Relaxed structures: SnTe

A uniaxial stress strained SnTe along [100]. Positive strain is tensile. The atoms and the rest of the lattice relaxed, so that the only stress is the imposed one.

SnTe (Cmcm), -0.5% uniaxial strain along [100], relaxed in rev-vdW-DF2 (VASP):
{"group": "Cmcm", "cell": {"a": 4.487, "b": 12.379, "c": 4.58}, "sites": [["Sn", "4c", 0, 0.1285, 0.25], ["Te", "4c", 0, 0.3665, 0.25]]}

SnTe (Cmcm), -1% uniaxial strain along [100], relaxed in rev-vdW-DF2 (VASP):
{"group": "Cmcm", "cell": {"a": 4.465, "b": 12.391, "c": 4.594}, "sites": [["Sn", "4c", 0, 0.1289, 0.25], ["Te", "4c", 0, 0.3667, 0.25]]}

SnTe (Cmcm), -1.5% uniaxial strain along [100], relaxed in rev-vdW-DF2 (VASP):
{"group": "Cmcm", "cell": {"a": 4.442, "b": 12.391, "c": 4.61}, "sites": [["Sn", "4c", 0, 0.1292, 0.25], ["Te", "4c", 0, 0.3671, 0.25]]}

SnTe (Cmcm), -1.5% uniaxial strain along [100], other dimensions held, relaxed in rev-vdW-DF2 (VASP):
{"group": "Cmcm", "cell": {"a": 4.442, "b": 12.379, "c": 4.565}, "sites": [["Sn", "4c", 0, 0.1279, 0.25], ["Te", "4c", 0, 0.3663, 0.25]]}
